Relaxed structures: MgAl2B6

In MgAl2B6, every Mg atom was replaced by Sc, Zn or Ag. Each began in the structure of MgAl2B6, and the atoms and the lattice relaxed within its symmetry.

MgAl2B6 (P6/mmm), relaxed in optB86b-vdW (VASP):
{"group": "P6/mmm", "cell": {"a": 5.255, "c": 3.302}, "sites": [["Al", "2c", "1/3", "2/3", 0], ["B", "6k", 0, 0.3353, 0.5], ["Mg", "1a", 0, 0, 0]]}

MgAl2B6 (P6/mmm), relaxed in rSCAN (VASP):
{"group": "P6/mmm", "cell": {"a": 5.223, "c": 3.28}, "sites": [["Al", "2c", "1/3", "2/3", 0], ["B", "6k", 0, 0.3354, 0.5], ["Mg", "1a", 0, 0, 0]]}

MgAl2B6 (P6/mmm), relaxed in TM (VASP):
{"group": "P6/mmm", "cell": {"a": 5.22, "c": 3.261}, "sites": [["Al", "2c", "1/3", "2/3", 0], ["B", "6k", 0, 0.3354, 0.5], ["Mg", "1a", 0, 0, 0]]}

MgAl2B6 (P6/mmm), relaxed in HSE12s+SOC (our DFT code):
{"group": "P6/mmm", "cell": {"a": 5.222, "c": 3.291}, "sites": [["Al", "2c", "1/3", "2/3", 0], ["B", "6k", 0, 0.3354, 0.5], ["Mg", "1a", 0, 0, 0]]}

ScAl2B6 (P6/mmm), relaxed in optB86b-vdW (VASP):
{"group": "P6/mmm", "cell": {"a": 5.274, "c": 3.354}, "sites": [["Al", "2c", "1/3", "2/3", 0], ["B", "6k", 0, 0.3353, 0.5], ["Sc", "1a", 0, 0, 0]]}

ScAl2B6 (P6/mmm), relaxed in rSCAN (VASP):
{"group": "P6/mmm", "cell": {"a": 5.257, "c": 3.343}, "sites": [["Al", "2c", "1/3", "2/3", 0], ["B", "6k", 0, 0.3357, 0.5], ["Sc", "1a", 0, 0, 0]]}

ScAl2B6 (P6/mmm), relaxed in TM (VASP):
{"group": "P6/mmm", "cell": {"a": 5.25, "c": 3.322}, "sites": [["Al", "2c", "1/3", "2/3", 0], ["B", "6k", 0, 0.3358, 0.5], ["Sc", "1a", 0, 0, 0]]}

ScAl2B6 (P6/mmm), relaxed in HSE06 (our DFT code):
{"group": "P6/mmm", "cell": {"a": 5.256, "c": 3.349}, "sites": [["Al", "2c", "1/3", "2/3", 0], ["B", "6k", 0, 0.3351, 0.5], ["Sc", "1a", 0, 0, 0]]}

ScAl2B6 (P6/mmm), relaxed in HSE12s+SOC (our DFT code):
{"group": "P6/mmm", "cell": {"a": 5.249, "c": 3.347}, "sites": [["Al", "2c", "1/3", "2/3", 0], ["B", "6k", 0, 0.3352, 0.5], ["Sc", "1a", 0, 0, 0]]}

ZnAl2B6 (P6/mmm), relaxed in optB86b-vdW (VASP):
{"group": "P6/mmm", "cell": {"a": 5.241, "c": 3.303}, "sites": [["Al", "2c", "1/3", "2/3", 0], ["B", "6k", 0, 0.3357, 0.5], ["Zn", "1a", 0, 0, 0]]}

ZnAl2B6 (P6/mmm), relaxed in rSCAN (VASP):
{"group": "P6/mmm", "cell": {"a": 5.208, "c": 3.28}, "sites": [["Al", "2c", "1/3", "2/3", 0], ["B", "6k", 0, 0.3359, 0.5], ["Zn", "1a", 0, 0, 0]]}

ZnAl2B6 (P6/mmm), relaxed in TM (VASP):
{"group": "P6/mmm", "cell": {"a": 5.203, "c": 3.254}, "sites": [["Al", "2c", "1/3", "2/3", 0], ["B", "6k", 0, 0.3355, 0.5], ["Zn", "1a", 0, 0, 0]]}

ZnAl2B6 (P6/mmm), relaxed in HSE12s+SOC (our DFT code):
{"group": "P6/mmm", "cell": {"a": 5.21, "c": 3.293}, "sites": [["Al", "2c", "1/3", "2/3", 0], ["B", "6k", 0, 0.3359, 0.5], ["Zn", "1a", 0, 0, 0]]}

AgAl2B6 (P6/mmm), relaxed in PBEsol (our DFT code):
{"group": "P6/mmm", "cell": {"a": 5.291, "c": 3.372}, "sites": [["Ag", "1a", 0, 0, 0], ["Al", "2c", "1/3", "2/3", 0], ["B", "6k", 0, 0.3377, 0.5]]}

AgAl2B6 (P6/mmm), relaxed in optB86b-vdW (VASP):
{"group": "P6/mmm", "cell": {"a": 5.311, "c": 3.401}, "sites": [["Ag", "1a", 0, 0, 0], ["Al", "2c", "1/3", "2/3", 0], ["B", "6k", 0, 0.338, 0.5]]}

AgAl2B6 (P6/mmm), relaxed in rSCAN (VASP):
{"group": "P6/mmm", "cell": {"a": 5.286, "c": 3.386}, "sites": [["Ag", "1a", 0, 0, 0], ["Al", "2c", "1/3", "2/3", 0], ["B", "6k", 0, 0.3386, 0.5]]}

AgAl2B6 (P6/mmm), relaxed in TM (VASP):
{"group": "P6/mmm", "cell": {"a": 5.278, "c": 3.353}, "sites": [["Ag", "1a", 0, 0, 0], ["Al", "2c", "1/3", "2/3", 0], ["B", "6k", 0, 0.3381, 0.5]]}

AgAl2B6 (P6/mmm), relaxed in HSE06 (our DFT code):
{"group": "P6/mmm", "cell": {"a": 5.293, "c": 3.393}, "sites": [["Ag", "1a", 0, 0, 0], ["Al", "2c", "1/3", "2/3", 0], ["B", "6k", 0, 0.3384, 0.5]]}

AgAl2B6 (P6/mmm), relaxed in HSE12s+SOC (our DFT code):
{"group": "P6/mmm", "cell": {"a": 5.287, "c": 3.392}, "sites": [["Ag", "1a", 0, 0, 0], ["Al", "2c", "1/3", "2/3", 0], ["B", "6k", 0, 0.3384, 0.5]]}

ZnAl2B6 (P6/mmm), held on the lattice of MgAl2B6, relaxed in optB86b-vdW (VASP):
{"group": "P6/mmm", "cell": {"a": 5.255, "c": 3.302}, "sites": [["Al", "2c", "1/3", "2/3", 0], ["B", "6k", 0, 0.3358, 0.5], ["Zn", "1a", 0, 0, 0]]}

ZnAl2B6 (P6/mmm), held on the lattice of MgAl2B6, relaxed in rSCAN (VASP):
{"group": "P6/mmm", "cell": {"a": 5.223, "c": 3.28}, "sites": [["Al", "2c", "1/3", "2/3", 0], ["B", "6k", 0, 0.3359, 0.5], ["Zn", "1a", 0, 0, 0]]}

ZnAl2B6 (P6/mmm), held on the lattice of MgAl2B6, relaxed in TM (VASP):
{"group": "P6/mmm", "cell": {"a": 5.22, "c": 3.261}, "sites": [["Al", "2c", "1/3", "2/3", 0], ["B", "6k", 0, 0.3355, 0.5], ["Zn", "1a", 0, 0, 0]]}

ZnAl2B6 (P6/mmm), held on the lattice of MgAl2B6, relaxed in HSE12s+SOC (our DFT code):
{"group": "P6/mmm", "cell": {"a": 5.222, "c": 3.291}, "sites": [["Al", "2c", "1/3", "2/3", 0], ["B", "6k", 0, 0.336, 0.5], ["Zn", "1a", 0, 0, 0]]}
